Relaxed structures: In3NAsSb

A uniaxial stress strained In3NAsSb along [1-100]. Positive strain is tensile. Indices refer to the conventional cell of the ordered crystal (P3m1). The atoms and the rest of the lattice relaxed, so that the only stress is the imposed one.

In3NAsSb (P3m1), relaxed in r2SCAN:
{"group": "P3m1", "cell": {"a": 4.13, "c": 10.486}, "sites": [["As", "1c", "2/3", "1/3", 0.6465], ["In", "1a", 0, 0, 0.2966], ["In", "1b", "1/3", "2/3", 0.5485], ["In", "1c", "2/3", "1/3", 0.8937], ["N", "1b", "1/3", "2/3", 0.3423], ["Sb", "1a", 0, 0, 0.0224]]}

In3NAsSb (P3m1), relaxed in PBEsol:
{"group": "P3m1", "cell": {"a": 4.091, "c": 10.513}, "sites": [["As", "1c", "2/3", "1/3", 0.6467], ["In", "1a", 0, 0, 0.2983], ["In", "1b", "1/3", "2/3", 0.547], ["In", "1c", "2/3", "1/3", 0.8921], ["N", "1b", "1/3", "2/3", 0.3417], ["Sb", "1a", 0, 0, 0.0242]]}

In3NAsSb (P3m1), -1% uniaxial strain along [1-100], relaxed in r2SCAN:
{"group": "Cm", "cell": {"a": 7.082, "b": 4.15, "c": 10.507, "beta": 90.32}, "sites": [["As", "2a", 0.1679, 0.5, 0.3533], ["In", "2a", 0.0014, 0, 0.7032], ["In", "2a", 0.1646, 0.5, 0.1067], ["In", "2a", 0.3333, 0, 0.4518], ["N", "2a", 0.333, 0, 0.6577], ["Sb", "2a", 0.4999, 0.5, 0.9772]]}

In3NAsSb (P3m1), -1% uniaxial strain along [1-100], relaxed in PBEsol:
{"group": "Cm", "cell": {"a": 7.016, "b": 4.117, "c": 10.527, "beta": 90.37}, "sites": [["As", "2a", 0.1686, 0.5, 0.3531], ["In", "2a", 0.0011, 0, 0.7016], ["In", "2a", 0.1637, 0.5, 0.1082], ["In", "2a", 0.3337, 0, 0.4532], ["N", "2a", 0.3334, 0, 0.6583], ["Sb", "2a", 0.4995, 0.5, 0.9755]]}

In3NAsSb (P3m1), -0.5% uniaxial strain along [1-100], relaxed in r2SCAN:
{"group": "Cm", "cell": {"a": 7.118, "b": 4.141, "c": 10.495, "beta": 90.17}, "sites": [["As", "2a", 0.1673, 0.5, 0.3534], ["In", "2a", 0.0008, 0, 0.7033], ["In", "2a", 0.1656, 0.5, 0.1065], ["In", "2a", 0.3333, 0, 0.4517], ["N", "2a", 0.3332, 0, 0.6577], ["Sb", "2a", 0.4999, 0.5, 0.9774]]}

In3NAsSb (P3m1), -0.5% uniaxial strain along [1-100], relaxed in PBEsol:
{"group": "Cm", "cell": {"a": 7.051, "b": 4.105, "c": 10.519, "beta": 90.18}, "sites": [["As", "2a", 0.1676, 0.5, 0.3532], ["In", "2a", 0.0005, 0, 0.7016], ["In", "2a", 0.1653, 0.5, 0.1081], ["In", "2a", 0.3335, 0, 0.4531], ["N", "2a", 0.3333, 0, 0.6583], ["Sb", "2a", 0.4999, 0.5, 0.9757]]}

In3NAsSb (P3m1), +0.5% uniaxial strain along [1-100], relaxed in r2SCAN:
{"group": "Cm", "cell": {"a": 7.19, "b": 4.118, "c": 10.479, "beta": 90.17}, "sites": [["As", "2a", 0.3341, 0, 0.3536], ["In", "2a", 0.0011, 0, 0.7034], ["In", "2a", 0.1668, 0.5, 0.4514], ["In", "2a", 0.3318, 0, 0.1062], ["N", "2a", 0.1665, 0.5, 0.6577], ["Sb", "2a", 0.4997, 0.5, 0.9777]]}

In3NAsSb (P3m1), +0.5% uniaxial strain along [1-100], relaxed in PBEsol:
{"group": "Cm", "cell": {"a": 7.122, "b": 4.078, "c": 10.506, "beta": 90.18}, "sites": [["As", "2a", 0.3342, 0, 0.3533], ["In", "2a", 0.0007, 0, 0.7017], ["In", "2a", 0.1668, 0.5, 0.4529], ["In", "2a", 0.3319, 0, 0.1078], ["N", "2a", 0.1666, 0.5, 0.6583], ["Sb", "2a", 0.4998, 0.5, 0.9759]]}

In3NAsSb (P3m1), +1% uniaxial strain along [1-100], relaxed in r2SCAN:
{"group": "Cm", "cell": {"a": 7.226, "b": 4.105, "c": 10.474, "beta": 90.33}, "sites": [["As", "2a", 0.3349, 0, 0.3536], ["In", "2a", 0.0023, 0, 0.7034], ["In", "2a", 0.1668, 0.5, 0.4513], ["In", "2a", 0.3305, 0, 0.1061], ["N", "2a", 0.1662, 0.5, 0.6577], ["Sb", "2a", 0.4994, 0.5, 0.9778]]}

In3NAsSb (P3m1), +1% uniaxial strain along [1-100], relaxed in PBEsol:
{"group": "Cm", "cell": {"a": 7.157, "b": 4.066, "c": 10.498, "beta": 90.34}, "sites": [["As", "2a", 0.3351, 0, 0.3534], ["In", "2a", 0.0014, 0, 0.7017], ["In", "2a", 0.1669, 0.5, 0.4528], ["In", "2a", 0.3306, 0, 0.1077], ["N", "2a", 0.1664, 0.5, 0.6584], ["Sb", "2a", 0.4996, 0.5, 0.976]]}

In3NAsSb (P3m1), +1% uniaxial strain along [1-100], other dimensions held, relaxed in r2SCAN:
{"group": "Cm", "cell": {"a": 7.226, "b": 4.13, "c": 10.486, "beta": 90.0}, "sites": [["As", "2a", 0.3346, 0, 0.3537], ["In", "2a", 0.0009, 0, 0.7035], ["In", "2a", 0.1667, 0.5, 0.4511], ["In", "2a", 0.3318, 0, 0.1059], ["N", "2a", 0.1656, 0.5, 0.6574], ["Sb", "2a", 0.0003, 0, 0.9783]]}

In3NAsSb (P3m1), +1% uniaxial strain along [1-100], other dimensions held, relaxed in PBEsol:
{"group": "Cm", "cell": {"a": 7.157, "b": 4.091, "c": 10.513, "beta": 90.0}, "sites": [["As", "2a", 0.3348, 0, 0.3535], ["In", "2a", 0.0003, 0, 0.7017], ["In", "2a", 0.1668, 0.5, 0.4526], ["In", "2a", 0.3318, 0, 0.1076], ["N", "2a", 0.1659, 0.5, 0.6581], ["Sb", "2a", 0.0005, 0, 0.9765]]}
